Relaxed structures: NbW

One point defect at a time was put into NbW: Nb vacancy; W vacancy; O interstitial. The perfect cell has 32 atoms. Its lattice was held, and the atoms relaxed.

A neutral Nb vacancy in NbW (Cmmm), 32-atom cell, relaxed in PBE:
{"group": "Immm", "cell": {"a": 9.124, "b": 9.176, "c": 12.954}, "sites": [["Nb", "2b", 0, 0.5, 0.5], ["Nb", "2c", 0, 0, 0.5], ["Nb", "2d", 0, 0.5, 0], ["Nb", "4i", 0, 0, 0.2503], ["Nb", "4j", 0, 0.5, 0.2504], ["Nb", "8m", 0.2404, 0, 0.1206], ["Nb", "8m", 0.249, 0.5, 0.1266], ["W", "8k", 0.25, 0.25, 0.25], ["W", "8l", 0, 0.2475, 0.1223], ["W", "8l", 0, 0.2524, 0.374], ["W", "8n", 0.2495, 0.2514, 0]]}

A neutral W vacancy in NbW (Cmmm), 32-atom cell, relaxed in PBE:
{"group": "Immm", "cell": {"a": 9.124, "b": 9.176, "c": 12.954}, "sites": [["Nb", "8k", 0.25, 0.25, 0.25], ["Nb", "8l", 0, 0.2495, 0.3742], ["Nb", "8l", 0, 0.2584, 0.1225], ["Nb", "8n", 0.2481, 0.25, 0.5], ["W", "2a", 0, 0, 0], ["W", "2b", 0, 0.5, 0.5], ["W", "2c", 0, 0, 0.5], ["W", "4i", 0, 0, 0.2492], ["W", "4j", 0, 0.5, 0.2513], ["W", "8m", 0.2472, 0, 0.1248], ["W", "8m", 0.2499, 0, 0.3749]]}

A neutral O interstitial in NbW (Cmmm), 32-atom cell, relaxed in PBE:
33
Lattice="0 -9.1242 0 -6.4772 -4.5621 -4.5879 6.4772 4.5621 -4.5879" pbc="T T T"
Nb -0.004 -4.612 -9.169
Nb 0.04 -0.026 -9.144
O 1.638 -1.138 -7.992
W -1.593 -9.128 -6.856
W -3.192 -6.862 -6.91
W 1.638 -4.564 -6.871
W 0.008 -2.301 -6.866
W -0.001 -6.798 -6.845
W 3.277 -6.798 -6.845
W -1.602 -4.552 -6.847
W -3.205 -2.294 -6.846
W 1.638 0.255 -6.636
Nb -4.839 -7.075 -4.817
Nb -4.839 -11.413 -4.562
Nb -3.197 -9.174 -4.581
Nb -1.608 -6.853 -4.569
Nb -3.242 -4.588 -4.556
Nb -0.002 -4.552 -4.578
Nb 3.278 -4.552 -4.578
Nb -1.601 -2.293 -4.571
Nb 1.638 -2.273 -4.571
Nb 4.877 -2.293 -4.571
Nb 4.884 2.271 -4.569
Nb -0.001 -9.111 -4.526
Nb 1.638 -6.798 -4.516
Nb 3.277 0.013 -4.526
W -1.6 -9.115 -2.259
W -3.209 -6.863 -2.278
W 0.004 -6.856 -2.258
W -1.608 -4.566 -2.268
W 1.638 -4.609 -2.316
W -0.009 -2.3 -2.322
W 1.638 -0.015 -2.271
